Computed properties of Pb2TeBr2 (R-3m)

Pb2TeBr2 was modelled from Pb2SeBr2 (R-3m) by replacing Se by Te.

Structure relaxed by r2SCAN+rVV10 in our DFT code. Also run on that structure: the hybrid HSE06 (PySCF). Relaxed separately: rVV10 (our DFT code) and SCAN+rVV10 (VASP).

Computing times, on virtual CPUs of a shared AMD EPYC server
Method | k-points | One run
r2SCAN+rVV10 (our DFT code) | 6×6×6 | 37 s on 1 CPU
r2SCAN+rVV10 (VASP) | 6×6×6 | not given
rVV10 (our DFT code) | 6×6×6 | 24 s on 1 CPU
SCAN+rVV10 (VASP) | 6×6×6 | not given
GLLB-SC (GPAW) | 6×6×6 | not given
HISS (our DFT code) | 4×4×4 | 57 s on 1 CPU
HSE06 (PySCF) | 4×4×4 | not given
One run is the wall time to compute the 5-atom cell from scratch, at fixed geometry with those k-points, plus any analysis of its bands, orbitals and charges, which differs between methods.

Spin-orbit coupling is left out of the properties listed below, though the crystal holds Pb and Te. The formation energy's elemental references include the Br2 molecule. SCAN+rVV10 is the meta-GGA SCAN with nonlocal correlation for dispersion forces. SCAN+rVV10 typically makes a semiconductor's gap 0.8 eV too narrow.

{"space_group": "R-3m (No. 166, hexagonal axes)", "abc_angstrom": [4.502, 4.502, 29.739], "angles": [90, 90, 120], "sites": [["Te", "3a", 0, 0, 0], ["Br", "6c", 0, 0, 0.2145], ["Pb", "6c", 0, 0, 0.3984]]}

Property | r2SCAN+rVV10 | HSE06 | rVV10 | SCAN+rVV10
Band gap (eV) | 1.98 | 2.28 | 1.55 | 1.84
Formation energy (eV/atom) | −0.918 | n/a | −0.853 | −0.808
Volume per atom (Å³) | 34.80 | n/a | 35.60 | 34.62
Bulk modulus (GPa) | n/a | n/a | 24 | n/a
Harmonic-mean electron mass (m_e) | 0.243 | n/a | 0.218 | 0.234
Harmonic-mean hole mass (m_e) | 0.71 | n/a | 0.64 | 0.67
Shear modulus (GPa) | n/a | n/a | 12 | n/a
Highest TO phonon at Γ (cm⁻¹) | 133 | n/a | 128 | n/a

In r2SCAN+rVV10 the gap is direct; the conduction edge is mainly Pb p. Local-orbital LDA in the program SIESTA disagrees on the harmonic-mean hole mass, giving 0.44 m_e. GLLB-SC in the program GPAW disagrees on the band gap, giving 2.87 eV.

At 0 K, r2SCAN+rVV10 finds no imaginary vibration at the zone centre.